Relaxed structures: TaRhP

One point defect at a time was put into TaRhP: Rh-on-P antisite (9-fold site); P vacancy (3-fold site); C interstitial. The perfect cell has 27 atoms. Its lattice was held, and the atoms relaxed.

TaRhP (P31m), relaxed in r2SCAN:
{"group": "P31m", "cell": {"a": 6.237, "c": 3.793}, "sites": [["P", "1a", 0, 0, 0.9998], ["P", "2b", "1/3", "2/3", 0.5002], ["Rh", "3c", 0, 0.2691, 0.4999], ["Ta", "3c", 0, 0.5981, 0.0001]]}

TaRhP (P31m), relaxed in PBEsol:
{"group": "P31m", "cell": {"a": 6.207, "c": 3.775}, "sites": [["P", "1a", 0, 0, 0.9998], ["P", "2b", "1/3", "2/3", 0.5002], ["Rh", "3c", 0, 0.2669, 0.4999], ["Ta", "3c", 0, 0.5968, 0.0001]]}

A neutral Rh-on-P antisite (9-fold site) in TaRhP (P31m), 27-atom cell, relaxed in r2SCAN:
{"group": "R3m", "cell": {"a": 10.804, "c": 11.379}, "sites": [["P", "3a", 0, 0, 0.3337], ["P", "3a", 0, 0, 0.6643], ["P", "18c", 0.0004, 0.3348, 0.1673], ["Rh", "3a", 0, 0, 0.0007], ["Rh", "9b", 0.178, 0.089, 0.4982], ["Rh", "9b", 0.1795, 0.0898, 0.8287], ["Rh", "9b", 0.1818, 0.0909, 0.1717], ["Ta", "9b", 0.0643, 0.5322, 0.3322], ["Ta", "9b", 0.0645, 0.5322, 0.9996], ["Ta", "9b", 0.0666, 0.5333, 0.6687]]}

A neutral Rh-on-P antisite (9-fold site) in TaRhP (P31m), 27-atom cell, relaxed in PBEsol:
{"group": "R3m", "cell": {"a": 10.751, "c": 11.325}, "sites": [["P", "3a", 0, 0, 0.334], ["P", "3a", 0, 0, 0.6642], ["P", "18c", 0.0003, 0.3348, 0.1672], ["Rh", "3a", 0, 0, 0.0007], ["Rh", "9b", 0.1769, 0.0884, 0.4982], ["Rh", "9b", 0.1783, 0.0892, 0.8291], ["Rh", "9b", 0.1804, 0.0902, 0.1717], ["Ta", "9b", 0.0636, 0.5318, 0.9996], ["Ta", "9b", 0.0642, 0.5321, 0.3323], ["Ta", "9b", 0.0659, 0.533, 0.6685]]}

A neutral P vacancy (3-fold site) in TaRhP (P31m), 27-atom cell, relaxed in r2SCAN:
{"group": "R3", "cell": {"a": 10.804, "c": 11.379}, "sites": [["P", "3a", 0, 0, 0.1651], ["P", "3a", 0, 0, 0.8291], ["P", "9b", 0.0018, 0.6676, 0.1651], ["P", "9b", 0.0031, 0.336, 0.6665], ["Rh", "9b", 0.1673, 0.4128, 0.1705], ["Rh", "9b", 0.1766, 0.4221, 0.4981], ["Rh", "9b", 0.1828, 0.4248, 0.8327], ["Ta", "9b", 0.0586, 0.8675, 0.6559], ["Ta", "9b", 0.0604, 0.8803, 0.3496], ["Ta", "9b", 0.0645, 0.8653, 0.9967]]}

A neutral P vacancy (3-fold site) in TaRhP (P31m), 27-atom cell, relaxed in PBEsol:
{"group": "R3", "cell": {"a": 10.751, "c": 11.325}, "sites": [["P", "3a", 0, 0, 0.4948], ["P", "3a", 0, 0, 0.8335], ["P", "9b", 0.0005, 0.3313, 0.6667], ["P", "9b", 0.0009, 0.6675, 0.832], ["Rh", "9b", 0.1664, 0.412, 0.837], ["Rh", "9b", 0.1758, 0.4218, 0.1646], ["Rh", "9b", 0.1807, 0.4239, 0.4997], ["Ta", "9b", 0.059, 0.8673, 0.3222], ["Ta", "9b", 0.0594, 0.8773, 0.0159], ["Ta", "9b", 0.0632, 0.8655, 0.6636]]}

A neutral C interstitial in TaRhP (P31m), 27-atom cell, relaxed in r2SCAN:
28
Lattice="6.2375 0 3.7929 -3.1187 5.4018 3.7929 -3.1187 -5.4018 3.7929" pbc="T T T"
P -0.005 -0.032 0.038
Rh -0.876 -1.481 1.914
Rh 1.644 -0.032 1.916
Rh -0.876 1.416 1.914
P 0.001 -0.032 3.739
Ta 3.779 -0.032 3.731
Ta -1.942 -3.243 3.831
Ta 1.248 -2.22 3.75
Ta -2.616 -0.032 3.785
Ta 1.248 2.155 3.75
Ta -1.942 3.179 3.831
Rh 1.7 -0.032 5.471
P 3.139 -1.855 5.582
P 3.139 1.79 5.582
Rh 2.28 -3.989 5.653
P -0.016 -3.616 5.681
Rh -0.821 -1.436 5.672
Rh -0.821 1.372 5.672
P -0.016 3.551 5.681
Rh 2.28 3.924 5.653
P -3.115 -1.847 5.763
P -3.115 1.782 5.763
Rh -4.57 -0.032 5.852
Ta 1.307 -2.124 7.554
Ta -2.627 -0.032 7.63
P -0.279 -0.032 7.576
C 1.507 -0.032 7.554
Ta 1.307 2.06 7.554

A neutral C interstitial in TaRhP (P31m), 27-atom cell, relaxed in PBEsol:
28
Lattice="6.2069 0 3.775 -3.1035 5.3753 3.775 -3.1035 -5.3753 3.775" pbc="T T T"
P -0.01 -0.032 0.034
Rh -0.864 -1.463 1.898
Rh 1.622 -0.032 1.902
Rh -0.864 1.398 1.898
Ta 1.242 -2.216 3.734
P 0.003 -0.032 3.722
Ta 3.742 -0.032 3.713
Ta 1.242 2.151 3.734
Ta -1.916 -3.224 3.81
Ta -2.596 -0.032 3.766
Ta -1.916 3.16 3.81
Rh 1.682 -0.032 5.458
Rh 2.273 -3.979 5.635
P 3.123 -1.848 5.566
Rh -0.814 -1.421 5.644
Rh -0.814 1.356 5.644
P 3.123 1.783 5.566
Rh 2.273 3.915 5.635
P -0.016 -3.598 5.656
P -3.1 -1.837 5.725
P -3.1 1.773 5.725
P -0.016 3.533 5.656
Rh -4.558 -0.032 5.815
Ta 1.296 -2.124 7.52
P -0.279 -0.032 7.541
C 1.504 -0.032 7.519
Ta 1.296 2.06 7.52
Ta -2.62 -0.032 7.594
